Crystal record: HfTi3C3Si (R3m)

This crystal was built from ZrTa3C3Si (R3m; itself made from TaC by substitution) by replacing Zr by Hf, then replacing Ta by Ti.

Method
Our DFT code relaxed the cell in r2SCAN, with our DFT code's soft PAW datasets, plane waves to 500 eV, Gaussian smearing of 0.1 eV. A copy was also relaxed with PBEsol (our DFT code) and the machine-learned potential MACE-MPA-0.

Computing times, on virtual CPUs of a shared AMD EPYC server
Method | k-points | One run
r2SCAN (our DFT code) | 14×14×14 | 2.9 min on 1 CPU
r2SCAN (VASP) | 14×14×14 | not given
PBEsol (our DFT code) | 14×14×14 | 2 min on 1 CPU
mBEEF (VASP) | 14×14×14 | not given
r2SCAN+SOC (our DFT code) | 14×14×14 | 2.5 min on 4 CPUs
HSE06 (our DFT code) | 11×11×11 | 52 s on 16 CPUs
MACE-MPA-0 | n/a | under 1 s on 1 CPU
One run is the wall time to compute the 8-atom cell from scratch, at fixed geometry with those k-points, plus any analysis of its bands, orbitals and charges, which differs between methods.

A machine-learned potential finds that this structure, once disturbed, distorts and gains at least 6 meV per atom. The formation energy's elemental references include diamond-cubic C. The density of states is a broadened average over interpolated bands, and can be 20% or more from the value at the Fermi level itself.

Structure
data_HfTi3C3Si
_symmetry_space_group_name_H-M 'R3m'
_symmetry_Int_Tables_number 160
_cell_length_a 3.141
_cell_length_b 3.141
_cell_length_c 34.488
_cell_angle_alpha 90
_cell_angle_beta 90
_cell_angle_gamma 120
loop_
_atom_site_label
_atom_site_fract_x
_atom_site_fract_y
_atom_site_fract_z
C1 0 0 0.6177
C2 0 0 0.8781
C3 0 0 0.1305
Si1 0 0 0.374
Hf1 0 0 0.506
Ti1 0 0 0.9818
Ti2 0 0 0.2459
Ti3 0 0 0.766

Stability
At 0 K, MACE-MPA-0 finds it unstable, with imaginary vibration in a supercell of 32 atoms (down to 155i cm⁻¹).

Properties
Property | Method and value
Formation energy (eV/atom) | r2SCAN gives −0.944, PBEsol gives −0.876, MACE-MPA-0 gives −0.838
Volume per atom (Å³) | r2SCAN gives 12.28, PBEsol gives 12.01, MACE-MPA-0 gives 12.40
Bulk modulus (GPa) | MACE-MPA-0 gives 185
Density of states at E_F (states/eV per atom) | r2SCAN gives 0.27, PBEsol gives 0.28

It has no band gap in r2SCAN, and the states at the Fermi level are mainly Ti d. It has none in HSE06 either.